Trigonal Co4Ag5Sn3 from first principles

This crystal was built from Ni4Cu5Sn3 (P3m1; itself made from Cu3Sn by substitution) by replacing Cu by Ag, then replacing Ni by Co.

How was it computed?
VASP relaxed the cell in PBEsol, with PBE PAW potentials (Co, Ag, Sn_d), a 450 eV cutoff, Gaussian smearing of 0.1 eV. A copy was also relaxed with the machine-learned potential MACE-MPA-0.

Computing times, on virtual CPUs of a shared server
Method | k-points | One run
PBEsol (VASP) | 8×8×3 | 4.2 min on 6 CPUs
MACE-MPA-0 | n/a | under 1 s on 1 CPU
One run is the wall time to compute the 12-atom cell from scratch, at fixed geometry with those k-points, plus any analysis of its bands, orbitals and charges, which differs between methods.

A machine-learned potential finds that this structure, once disturbed, distorts and gains at least 9 meV per atom. The density of states is a broadened average over interpolated bands, and can be 20% or more from the value at the Fermi level itself. The spins were started parallel, and another order may lie lower.

Where are the atoms?
The crystal is trigonal (P3m1). Its primitive cell in POSCAR format:
Co4Ag5Sn3
1.0
4.4144 0 0
-2.2072 3.823 0
0 0 11.0872
Co Ag Sn
4 5 3
Direct
0.6667 0.3333 0.3774
0.3333 0.6667 0.5959
0.6667 0.3333 0.1639
0.3333 0.6667 0.1121
0.3333 0.6667 0.8412
0 0 0.747
0.6667 0.3333 0.9162
0 0 0.4967
0 0 0.2519
0 0 0.0155
0.6667 0.3333 0.6276
0.3333 0.6667 0.3546

What does the calculation predict?
Property | PBEsol | MACE-MPA-0
Formation energy (eV/atom) | 0.172 | 0.187
Spin moment per atom (μB) | 0.35 | n/a
Volume per atom (Å³) | 15.59 | 16.45
Bulk modulus (GPa) | n/a | 97
Density of states within 0.4 eV of E_F (states/eV per atom) | 0.79 | n/a

It has no band gap in PBEsol, and the states at the Fermi level are mainly Co d.

What is known of its stability?
At 0 K, MACE-MPA-0 finds a vibration that is very soft or unstable. In PBEsol it is unstable against its elements.